Relaxed structures: Li6CSe

Hydrostatic pressure was applied to Li6CSe. The atoms and the lattice relaxed at each pressure.

Li6CSe (P-6m2), unstable to distortion according to a learned potential, relaxed in r2SCAN (VASP):
{"group": "P-6m2", "cell": {"a": 4.056, "c": 7.363}, "sites": [["C", "1a", 0, 0, 0], ["Li", "1e", "2/3", "1/3", 0], ["Li", "1f", "2/3", "1/3", 0.5], ["Li", "2g", 0, 0, 0.2795], ["Li", "2h", "1/3", "2/3", 0.1415], ["Se", "1d", "1/3", "2/3", 0.5]]}

Li6CSe (P-6m2), at 3 GPa, relaxed in r2SCAN (VASP):
{"group": "P-6m2", "cell": {"a": 3.979, "c": 7.143}, "sites": [["C", "1a", 0, 0, 0], ["Li", "1e", "2/3", "1/3", 0], ["Li", "1f", "2/3", "1/3", 0.5], ["Li", "2g", 0, 0, 0.2855], ["Li", "2h", "1/3", "2/3", 0.1443], ["Se", "1d", "1/3", "2/3", 0.5]]}

Li6CSe (P-6m2), at 3 GPa, relaxed in PBEsol (VASP):
{"group": "P-6m2", "cell": {"a": 3.959, "c": 7.139}, "sites": [["C", "1a", 0, 0, 0], ["Li", "1e", "2/3", "1/3", 0], ["Li", "1f", "2/3", "1/3", 0.5], ["Li", "2g", 0, 0, 0.2855], ["Li", "2h", "1/3", "2/3", 0.1442], ["Se", "1d", "1/3", "2/3", 0.5]]}

Li6CSe (P-6m2), at 6 GPa, relaxed in r2SCAN (VASP):
{"group": "P-6m2", "cell": {"a": 3.919, "c": 7.001}, "sites": [["C", "1a", 0, 0, 0], ["Li", "1e", "2/3", "1/3", 0], ["Li", "1f", "2/3", "1/3", 0.5], ["Li", "2g", 0, 0, 0.2882], ["Li", "2h", "1/3", "2/3", 0.1432], ["Se", "1d", "1/3", "2/3", 0.5]]}

Li6CSe (P-6m2), at 6 GPa, relaxed in PBEsol (VASP):
{"group": "P-6m2", "cell": {"a": 3.891, "c": 6.991}, "sites": [["C", "1a", 0, 0, 0], ["Li", "1e", "2/3", "1/3", 0], ["Li", "1f", "2/3", "1/3", 0.5], ["Li", "2g", 0, 0, 0.2885], ["Li", "2h", "1/3", "2/3", 0.1444], ["Se", "1d", "1/3", "2/3", 0.5]]}

Li6CSe (P-6m2), at 9 GPa, relaxed in r2SCAN (VASP):
{"group": "P-6m2", "cell": {"a": 3.863, "c": 6.886}, "sites": [["C", "1a", 0, 0, 0], ["Li", "1e", "2/3", "1/3", 0], ["Li", "1f", "2/3", "1/3", 0.5], ["Li", "2g", 0, 0, 0.29], ["Li", "2h", "1/3", "2/3", 0.1436], ["Se", "1d", "1/3", "2/3", 0.5]]}

Li6CSe (P-6m2), at 9 GPa, relaxed in PBEsol (VASP):
{"group": "P-6m2", "cell": {"a": 3.836, "c": 6.872}, "sites": [["C", "1a", 0, 0, 0], ["Li", "1e", "2/3", "1/3", 0], ["Li", "1f", "2/3", "1/3", 0.5], ["Li", "2g", 0, 0, 0.2908], ["Li", "2h", "1/3", "2/3", 0.1444], ["Se", "1d", "1/3", "2/3", 0.5]]}
